Relaxed structures: BiVO4

In BiVO4, every V atom was replaced by P or As. Each began in the structure of BiVO4, and the atoms and the lattice relaxed within its symmetry.

BiVO4 (I41/a), relaxed in LDA (ABINIT):
{"group": "I4_1/a", "origin": 2, "cell": {"a": 5.066, "c": 11.436}, "sites": [["Bi", "4b", 0, 0.25, 0.625], ["O", "16f", 0.1408, 0.499, 0.2049], ["V", "4a", 0, 0.25, 0.125]]}

BiPO4 (I41/a), relaxed in LDA (ABINIT):
{"group": "I4_1/a", "origin": 2, "cell": {"a": 4.862, "c": 11.511}, "sites": [["Bi", "4b", 0, 0.25, 0.625], ["O", "16f", 0.1189, 0.4872, 0.1982], ["P", "4a", 0, 0.25, 0.125]]}

BiAsO4 (I41/a), relaxed in PBEsol (VASP):
{"group": "I4_1/a", "origin": 2, "cell": {"a": 5.107, "c": 11.648}, "sites": [["As", "4a", 0, 0.25, 0.125], ["Bi", "4b", 0, 0.25, 0.625], ["O", "16f", 0.1444, 0.4967, 0.2038]]}

BiAsO4 (I41/a), relaxed in LDA (ABINIT):
{"group": "I4_1/a", "origin": 2, "cell": {"a": 5.054, "c": 11.499}, "sites": [["As", "4a", 0, 0.25, 0.125], ["Bi", "4b", 0, 0.25, 0.625], ["O", "16f", 0.1435, 0.4954, 0.2039]]}

BiAsO4 (I41/a), relaxed in r2SCAN (VASP):
{"group": "I4_1/a", "origin": 2, "cell": {"a": 5.1, "c": 11.659}, "sites": [["As", "4a", 0, 0.25, 0.125], ["Bi", "4b", 0, 0.25, 0.625], ["O", "16f", 0.1414, 0.4963, 0.2028]]}

BiPO4 (I41/a), held on the lattice of BiVO4, relaxed in PBEsol (VASP):
{"group": "I4_1/a", "origin": 2, "cell": {"a": 5.112, "c": 11.569}, "sites": [["Bi", "4b", 0, 0.25, 0.625], ["O", "16f", 0.1162, 0.4829, 0.1975], ["P", "4a", 0, 0.25, 0.125]]}

BiPO4 (I41/a), held on the lattice of BiVO4, relaxed in LDA (ABINIT):
{"group": "I4_1/a", "origin": 2, "cell": {"a": 5.066, "c": 11.435}, "sites": [["Bi", "4b", 0, 0.25, 0.625], ["O", "16f", 0.1164, 0.4823, 0.1977], ["P", "4a", 0, 0.25, 0.125]]}
